Relaxed structures: TiPtS4

In TiPtS4, one Ti atom in 4 was replaced by Fe, In or Ta. All runs used one cell of 24 atoms, in which the atoms and the lattice relaxed.

Fe substituting for Ti in TiPtS4 (P-3m1), 1 in 4, spin-polarized, relaxed in rev-vdW-DF2 (VASP):
{"group": "P321", "cell": {"a": 6.96, "c": 10.518}, "sites": [["Fe", "1b", 0, 0, 0.5], ["Pt", "1a", 0, 0, 0], ["Pt", "3e", 0, 0.4995, 0], ["S", "2d", "1/3", "2/3", 0.3691], ["S", "2d", "1/3", "2/3", 0.8776], ["S", "6g", 0.1542, 0.3197, 0.6277], ["S", "6g", 0.1658, 0.8328, 0.1219], ["Ti", "3f", 0, 0.526, 0.5]]}

In substituting for Ti in TiPtS4 (P-3m1), 1 in 4, relaxed in rev-vdW-DF2 (VASP):
{"group": "P-3m1", "cell": {"a": 7.109, "c": 10.345}, "sites": [["In", "1a", 0, 0, 0], ["Pt", "1b", 0, 0, 0.5], ["Pt", "3f", 0, 0.5, 0.5], ["S", "2d", "1/3", "2/3", 0.3803], ["S", "2d", "1/3", "2/3", 0.8673], ["S", "6i", 0.1668, 0.3336, 0.6197], ["S", "6i", 0.1772, 0.3543, 0.1358], ["Ti", "3e", 0, 0.5, 0]]}

Ta substituting for Ti in TiPtS4 (P-3m1), 1 in 4, relaxed in rev-vdW-DF2 (VASP):
{"group": "P-3m1", "cell": {"a": 6.962, "c": 10.921}, "sites": [["Pt", "1b", 0, 0, 0.5], ["Pt", "3f", 0, 0.5, 0.5], ["S", "2d", "1/3", "2/3", 0.3828], ["S", "2d", "1/3", "2/3", 0.8726], ["S", "6i", 0.1667, 0.3333, 0.6174], ["S", "6i", 0.1672, 0.3344, 0.1308], ["Ta", "1a", 0, 0, 0], ["Ti", "3e", 0, 0.5, 0]]}
